Relaxed structures: Mo2V2S7Se

In Mo2V2S7Se, every V atom was replaced by Ti, Nb, Sn or Ta. Each began in the structure of Mo2V2S7Se, and the atoms and the lattice relaxed within its symmetry.

Mo2Sn2S7Se (P3m1), relaxed in PBE+D3(BJ) (GPAW) (doubtful):
{"group": "P3m1", "cell": {"a": 3.373, "c": 24.065}, "sites": [["Mo", "1b", "1/3", "2/3", 0.3721], ["Mo", "1b", "1/3", "2/3", 0.8795], ["S", "1b", "1/3", "2/3", 0.0576], ["S", "1b", "1/3", "2/3", 0.1941], ["S", "1b", "1/3", "2/3", 0.5515], ["S", "1c", "2/3", "1/3", 0.3099], ["S", "1c", "2/3", "1/3", 0.4344], ["S", "1c", "2/3", "1/3", 0.8172], ["S", "1c", "2/3", "1/3", 0.9417], ["Se", "1b", "1/3", "2/3", 0.6969], ["Sn", "1c", "2/3", "1/3", 0.1259], ["Sn", "1c", "2/3", "1/3", 0.6193]]}

Mo2Ta2S7Se (P3m1), held on the lattice of Mo2V2S7Se, relaxed in PBE+D3(BJ) (GPAW):
{"group": "P3m1", "cell": {"a": 3.162, "c": 23.88}, "sites": [["Mo", "1b", "1/3", "2/3", 0.3735], ["Mo", "1b", "1/3", "2/3", 0.8781], ["S", "1b", "1/3", "2/3", 0.0582], ["S", "1b", "1/3", "2/3", 0.1934], ["S", "1b", "1/3", "2/3", 0.5531], ["S", "1c", "2/3", "1/3", 0.3083], ["S", "1c", "2/3", "1/3", 0.4386], ["S", "1c", "2/3", "1/3", 0.8129], ["S", "1c", "2/3", "1/3", 0.9433], ["Se", "1b", "1/3", "2/3", 0.6948], ["Ta", "1c", "2/3", "1/3", 0.1258], ["Ta", "1c", "2/3", "1/3", 0.6198]]}
